Trigonal Ce2TiO6 from first principles

This crystal was modelled from Ce2ZrO6 (P-3m1) by replacing Zr by Ti.

The geometry is from PBEsol (GPAW, 800 eV cutoff) under symmetry constraints. Single-point runs followed with r2SCAN+rVV10 (VASP). Values from the machine-learned potential MACE-MPA-0+D3(BJ) follow a separate relaxation.

Computing times, on virtual CPUs of a shared server
Method | k-points | One run
PBEsol (GPAW) | 8×8×3 | 8.2 min on 4 CPUs
r2SCAN+rVV10 (VASP) | 8×8×3 | not given
MACE-MPA-0+D3(BJ) | n/a | 1 s on 1 CPU
One run is the wall time to compute the 9-atom cell from scratch, at fixed geometry with those k-points, plus any analysis of its bands, orbitals and charges, which differs between methods.

A machine-learned potential finds that this structure, once disturbed, distorts and gains at least 63 meV per atom.

Property | Method and value
Band gap (eV) | PBEsol gives 1.10, r2SCAN+rVV10 gives 1.27
Formation energy (eV/atom) | PBEsol gives −3.222, MACE-MPA-0+D3(BJ) gives −3.392
Volume per atom (Å³) | PBEsol gives 11.82, MACE-MPA-0+D3(BJ) gives 11.99
Bulk modulus (GPa) | MACE-MPA-0+D3(BJ) gives 199
Highest TO phonon at Γ (cm⁻¹) | MACE-MPA-0+D3(BJ) gives 568

In PBEsol the gap is nearly direct; the valence edge is mainly O p; the conduction edge is mainly Ce f.

At 0 K, PBEsol in the program VASP finds it unstable, with imaginary vibration at the zone centre (down to 254i cm⁻¹).

The crystal is trigonal, P-3m1 (No. 164), with a = 3.758 Å, c = 8.701 Å. Its sites are O 2d (2/3, 1/3, 0.056), 2c (0, 0, 0.223), 2d (1/3, 2/3, 0.408); Ti 1a (0, 0, 0); Ce 2d (2/3, 1/3, 0.317). Ce has 8 O at 2.27 to 2.39 Å; Ti has 8 O at 1.94 to 2.22 Å.